Relaxed structures: GeSi9

Biaxial strain was applied to GeSi9 in the (0001) plane. Positive strain is tensile. Indices refer to the conventional cell of the ordered crystal (R3m). On the cubic axes of the simpler crystal in which Si and Ge aren't told apart, (0001) is of the type {111}. The atoms and the rest of the lattice relaxed, so that the only stress is the imposed one.

GeSi9 (R3m), -0.75% biaxial strain in the (0001) plane, relaxed in PBE (VASP):
{"group": "R3m", "cell": {"a": 3.857, "c": 47.688}, "sites": [["Ge", "3a", 0, 0, 0.4501], ["Si", "3a", 0, 0, 0.0495], ["Si", "3a", 0, 0, 0.099], ["Si", "3a", 0, 0, 0.2503], ["Si", "3a", 0, 0, 0.3], ["Si", "3a", 0, 0, 0.5009], ["Si", "3a", 0, 0, 0.6499], ["Si", "3a", 0, 0, 0.6995], ["Si", "3a", 0, 0, 0.8507], ["Si", "3a", 0, 0, 0.9004]]}

GeSi9 (R3m), -1.5% biaxial strain in the (0001) plane, relaxed in PBE (VASP):
{"group": "R3m", "cell": {"a": 3.828, "c": 47.84}, "sites": [["Ge", "3a", 0, 0, 0.4502], ["Si", "3a", 0, 0, 0.0495], ["Si", "3a", 0, 0, 0.0989], ["Si", "3a", 0, 0, 0.2504], ["Si", "3a", 0, 0, 0.2998], ["Si", "3a", 0, 0, 0.5007], ["Si", "3a", 0, 0, 0.65], ["Si", "3a", 0, 0, 0.6994], ["Si", "3a", 0, 0, 0.8508], ["Si", "3a", 0, 0, 0.9002]]}

GeSi9 (R3m), -2.25% biaxial strain in the (0001) plane, relaxed in PBE (VASP):
{"group": "R3m", "cell": {"a": 3.799, "c": 47.998}, "sites": [["Ge", "3a", 0, 0, 0.4502], ["Si", "3a", 0, 0, 0.0496], ["Si", "3a", 0, 0, 0.0987], ["Si", "3a", 0, 0, 0.2504], ["Si", "3a", 0, 0, 0.2997], ["Si", "3a", 0, 0, 0.5006], ["Si", "3a", 0, 0, 0.65], ["Si", "3a", 0, 0, 0.6993], ["Si", "3a", 0, 0, 0.8508], ["Si", "3a", 0, 0, 0.9001]]}

GeSi9 (R3m), -2.25% biaxial strain in the (0001) plane, other dimensions held, relaxed in PBE (VASP):
{"group": "Cm", "cell": {"a": 6.58, "b": 3.798, "c": 16.001, "beta": 97.89}, "sites": [["Ge", "2a", 0.0498, 0.5, 0.6493], ["Si", "2a", 0.0998, 0, 0.2993], ["Si", "2a", 0.1492, 0, 0.4476], ["Si", "2a", 0.2002, 0.5, 0.1005], ["Si", "2a", 0.2496, 0.5, 0.2488], ["Si", "2a", 0.3006, 0, 0.9018], ["Si", "2a", 0.35, 0, 0.05], ["Si", "2a", 0.4012, 0.5, 0.7034], ["Si", "2a", 0.4504, 0.5, 0.8513], ["Si", "2a", 0.4993, 0, 0.4979]]}
